Relaxed structures: TaWSe4

A uniaxial stress strained TaWSe4 along [11-20]. Positive strain is tensile. The atoms and the rest of the lattice relaxed, so that the only stress is the imposed one.

TaWSe4 (P-6m2), -1.5% uniaxial strain along [11-20], relaxed in PBE+D3(BJ) (GPAW):
{"group": "Amm2", "cell": {"a": 12.572, "b": 3.31, "c": 5.843}, "sites": [["Se", "4c", 0.1318, 0, 0.9975], ["Se", "4c", 0.3641, 0, 0.6692], ["Ta", "2b", 0.5, 0, 0.3373], ["W", "2a", 0, 0, 0.3295]]}

TaWSe4 (P-6m2), -0.75% uniaxial strain along [11-20], relaxed in PBE+D3(BJ) (GPAW):
{"group": "Amm2", "cell": {"a": 12.549, "b": 3.336, "c": 5.832}, "sites": [["Se", "4c", 0.1317, 0, 0.9987], ["Se", "4c", 0.3641, 0, 0.6679], ["Ta", "2b", 0.5, 0, 0.3353], ["W", "2a", 0, 0, 0.3314]]}

TaWSe4 (P-6m2), +0.75% uniaxial strain along [11-20], relaxed in PBE+D3(BJ) (GPAW):
{"group": "Amm2", "cell": {"a": 12.505, "b": 3.386, "c": 5.809}, "sites": [["Se", "4c", 0.1317, 0, 0.9986], ["Se", "4c", 0.3642, 0, 0.3347], ["Ta", "2b", 0.5, 0, 0.6688], ["W", "2a", 0, 0, 0.6646]]}

TaWSe4 (P-6m2), +1.5% uniaxial strain along [11-20], relaxed in PBE+D3(BJ) (GPAW):
{"group": "Amm2", "cell": {"a": 12.483, "b": 3.411, "c": 5.797}, "sites": [["Se", "4c", 0.1316, 0, 0.9971], ["Se", "4c", 0.3642, 0, 0.3362], ["Ta", "2b", 0.5, 0, 0.671], ["W", "2a", 0, 0, 0.6624]]}

TaWSe4 (P-6m2), +1.5% uniaxial strain along [11-20], other dimensions held, relaxed in PBE+D3(BJ) (GPAW):
{"group": "Amm2", "cell": {"a": 12.528, "b": 3.411, "c": 5.821}, "sites": [["Se", "4c", 0.131, 0, 0.9981], ["Se", "4c", 0.3648, 0, 0.3352], ["Ta", "2b", 0.5, 0, 0.6696], ["W", "2a", 0, 0, 0.6638]]}
